Relaxed structures: Ga4N2PAs

One point defect at a time was put into Ga4N2PAs: P vacancy; Ga-on-As antisite. The perfect cell has 32 atoms. Its lattice was held, and the atoms relaxed.

Ga4N2PAs (Pm), relaxed in r2SCAN:
{"group": "Pm", "cell": {"a": 5.916, "b": 3.539, "c": 6.165, "beta": 90.01}, "sites": [["As", "1a", 0.3673, 0, 0.8359], ["Ga", "1a", 0.5434, 0, 0.1738], ["Ga", "1a", 0.9573, 0, 0.8325], ["Ga", "1b", 0.5433, 0.5, 0.659], ["Ga", "1b", 0.9698, 0.5, 0.3331], ["N", "1a", 0.8741, 0, 0.169], ["N", "1b", 0.8727, 0.5, 0.6638], ["P", "1b", 0.3721, 0.5, 0.3329]]}

A neutral P vacancy in Ga4N2PAs (Pm), 32-atom cell, relaxed in r2SCAN:
31
Lattice="-5.916 0 6.1656 5.9154 0 6.165 -5.9157 7.0782 0.0003" pbc="T T T"
As -2.179 3.492 0.796
Ga 0.262 0.021 1.06
Ga -3.164 1.77 2.032
Ga -3.2 5.229 2.024
N -5.162 5.306 2.056
Ga -5.341 1.77 4.117
P -2.289 1.77 4.116
Ga 0.065 1.77 4.122
P -8.144 5.269 4.095
Ga -5.736 5.308 4.091
P -2.228 5.349 4.095
Ga 2.644 0.231 4.844
N 0.69 0.018 5.106
N -5.15 3.539 5.137
N 0.69 3.521 5.106
Ga -3.172 3.579 5.219
Ga -9.088 7.038 5.22
As 3.736 0.047 6.961
Ga -5.654 3.518 7.225
Ga 0.24 3.545 7.192
Ga -5.676 7.072 7.193
As -2.202 0.112 7.377
As -2.202 3.427 7.377
N 0.775 1.77 8.236
N -5.162 5.312 8.222
Ga -3.201 5.388 8.189
N -5.2 1.77 8.299
Ga -3.26 1.77 8.774
Ga -5.736 5.309 10.256
Ga -3.272 3.308 11.009
N 0.766 0 11.302

A neutral P vacancy in Ga4N2PAs (Pm), 32-atom cell, relaxed in PBEsol:
31
Lattice="-5.927 0 6.1424 5.9299 0 6.1452 -5.9284 7.0498 -0.0014" pbc="T T T"
Ga 0.27 0.02 1.058
Ga -3.168 1.762 2.015
Ga -3.212 5.202 2.014
N -5.176 5.284 2.05
Ga -5.32 1.762 4.101
P -2.299 1.762 4.103
Ga 0.056 1.762 4.112
P -8.156 5.243 4.078
Ga -5.745 5.286 4.078
P -2.228 5.331 4.079
Ga 2.64 0.243 4.81
N 0.684 0.016 5.092
N -5.16 3.529 5.121
N 0.684 3.509 5.092
Ga -3.18 3.574 5.21
Ga -9.108 7.001 5.209
As 3.755 0.042 6.917
As -8.102 3.483 6.914
Ga -5.657 3.505 7.2
Ga 0.25 3.53 7.165
Ga -5.678 7.045 7.164
As -2.197 0.122 7.363
As -2.197 3.403 7.363
N 0.781 1.762 8.205
N -5.174 5.29 8.194
Ga -3.211 5.373 8.158
N -5.219 1.762 8.268
Ga -3.282 1.762 8.76
Ga -5.744 5.289 10.222
Ga -3.287 3.281 10.953
N -5.159 7.046 11.265

A neutral Ga-on-As antisite in Ga4N2PAs (Pm), 32-atom cell, relaxed in r2SCAN:
32
Lattice="-5.916 0 6.1656 5.9154 0 6.165 -5.9157 7.0782 0.0003" pbc="T T T"
Ga 0.184 0 0.977
Ga -3.155 1.896 2.089
N -5.245 5.316 2.061
Ga -3.338 5.564 2.183
Ga 0.167 1.744 4.131
P -2.2 1.761 4.114
P -8.116 5.317 4.114
Ga -5.749 5.334 4.131
P -2.184 5.298 4.127
Ga -3.287 0 5.069
N 0.799 0 5.056
Ga 2.737 0 5.103
Ga -3.22 3.53 5.095
N 0.743 3.528 5.133
N -5.173 3.55 5.133
Ga -1.995 0 6.999
As 3.694 0 7.215
As -2.177 3.277 7.191
Ga 0.26 3.527 7.206
Ga -5.656 3.552 7.206
As -8.093 3.801 7.191
Ga 0.333 0 7.262
N -5.245 1.762 8.226
Ga -3.339 1.514 8.348
N 0.826 1.829 8.27
N -5.09 5.249 8.27
Ga -3.155 5.182 8.254
P -2.184 1.78 10.292
Ga 0.197 1.797 10.253
Ga -5.719 5.281 10.253
N 0.686 0 11.243
Ga -3.22 3.548 11.261

A neutral Ga-on-As antisite in Ga4N2PAs (Pm), 32-atom cell, relaxed in PBEsol:
32
Lattice="-5.927 0 6.1424 5.9299 0 6.1452 -5.9284 7.0498 -0.0014" pbc="T T T"
Ga 0.168 0 0.979
Ga -3.16 1.907 2.094
N -5.271 5.296 2.053
Ga -3.363 5.591 2.154
P -2.196 1.748 4.124
Ga 0.177 1.737 4.119
P -8.124 5.301 4.122
Ga -5.751 5.313 4.118
P -2.182 5.275 4.089
Ga -3.331 0 5.044
N 0.809 0 5.047
Ga 2.752 0 5.08
N -5.188 3.539 5.115
Ga -3.233 3.528 5.079
N 0.74 3.511 5.117
Ga -1.947 0 6.928
Ga 0.385 0 7.237
As 3.694 0 7.203
As -2.175 3.24 7.171
Ga -5.66 3.536 7.18
Ga 0.269 3.514 7.182
As -8.104 3.81 7.17
N -5.269 1.754 8.196
N 0.833 1.822 8.247
Ga -3.158 5.143 8.238
N -5.096 5.228 8.246
Ga -3.362 1.459 8.298
P -2.181 1.775 10.232
Ga 0.199 1.796 10.217
Ga -5.729 5.254 10.216
N 0.667 0 11.21
Ga -3.232 3.522 11.223
